Crystal record: KAg2Sb (Fm-3m)

KAg2Sb was derived from KNa2Sb (Fm-3m) by replacing Na by Ag.

How was it computed?
We optimised the atoms and lattice with plane-wave PBEsol in GPAW, keeping the symmetry. For comparison we relaxed it with the machine-learned potential PET-OMat-S and r2SCAN (VASP).

Computing times, on virtual CPUs of a shared Intel Xeon server
Method | k-points | One run
PBEsol (GPAW) | 8×8×8 | 45 s on 2 CPUs
r2SCAN (VASP) | 8×8×8 | not given
HSE03 (VASP) | 4×4×4 | not given
PET-OMat-S | n/a | under 1 s on 1 CPU
One run is the wall time to compute the 4-atom cell from scratch, at fixed geometry with those k-points, plus any analysis of its bands, orbitals and charges, which differs between methods.

A machine-learned potential finds that this structure, once disturbed, distorts and gains at least 221 meV per atom. The Fermi velocity is from interpolated bands, which at times puts it 10 to 20% too low. The density of states is a broadened average over interpolated bands, and can be 20% or more from the value at the Fermi level itself.

Where are the atoms?
The crystal is cubic (Fm-3m). Its primitive cell in extended XYZ format, in Å:
4
Lattice="0 3.5574 3.5574 3.5574 0 3.5574 3.5574 3.5574 0" pbc="T T T"
Ag 1.779 1.779 1.779
Ag 5.336 5.336 5.336
K 3.557 3.557 3.557
Sb 0 0 0

What does the calculation predict?
Property | PBEsol | PET-OMat-S | r2SCAN
Formation energy (eV/atom) | 0.044 | 0.026 | −0.026
Volume per atom (Å³) | 22.51 | 24.46 | 23.62
Bulk modulus (GPa) | 49 | 37 | n/a
Density of states at E_F (states/eV per atom) | 0.16 | n/a | 0.11
Shear modulus (GPa) | 11 | 4 | n/a
Debye temperature from elasticity (K) | 153 | 96 | n/a
Highest phonon at Γ (cm⁻¹) | 184 | 169 | 175
Mean Fermi velocity (10⁵ m/s) | 6.9 | n/a | n/a

It has no band gap in PBEsol, and the states at the Fermi level are mainly Ag s, Sb p and Ag d.

What is known of its stability?
At 0 K, PBEsol finds no imaginary vibration at the zone centre, though PET-OMat-S finds it unstable, with imaginary vibration at the zone centre (down to 28i cm⁻¹). In PBEsol it is unstable against its elements.